Relaxed structures: NiPt

The amount of Cd in NiPt was varied, by putting it in place of one Pt atom in cells of 32, 16 and 8 atoms. In each cell the atoms and the lattice relaxed.

Cd substituting for Pt in NiPt (P4/mmm), 6.25% Cd, spin-polarized, relaxed in PBEsol (VASP):
{"group": "I4/mmm", "cell": {"a": 7.611, "c": 14.267}, "sites": [["Cd", "2b", 0, 0, 0.5], ["Ni", "16n", 0, 0.2496, 0.1259], ["Ni", "16n", 0, 0.2555, 0.3742], ["Pt", "2a", 0, 0, 0], ["Pt", "4c", 0, 0.5, 0], ["Pt", "4d", 0, 0.5, 0.25], ["Pt", "4e", 0, 0, 0.2526], ["Pt", "8f", 0.25, 0.25, 0.25], ["Pt", "8h", 0.2475, 0.2475, 0]]}

Cd substituting for Pt in NiPt (P4/mmm), 12.5% Cd, spin-polarized, relaxed in PBEsol (VASP):
{"group": "I4/mmm", "cell": {"a": 7.637, "c": 7.137}, "sites": [["Cd", "2a", 0, 0, 0], ["Ni", "16n", 0, 0.2554, 0.252], ["Pt", "2b", 0, 0, 0.5], ["Pt", "4c", 0, 0.5, 0], ["Pt", "8h", 0.2478, 0.2478, 0.5]]}

Cd substituting for Pt in NiPt (P4/mmm), 25% Cd, spin-polarized, relaxed in PBEsol (VASP):
{"group": "I4/mmm", "cell": {"a": 5.428, "c": 7.12}, "sites": [["Cd", "2a", 0, 0, 0], ["Ni", "8f", 0.25, 0.25, 0.25], ["Pt", "2b", 0, 0, 0.5], ["Pt", "4c", 0, 0.5, 0]]}
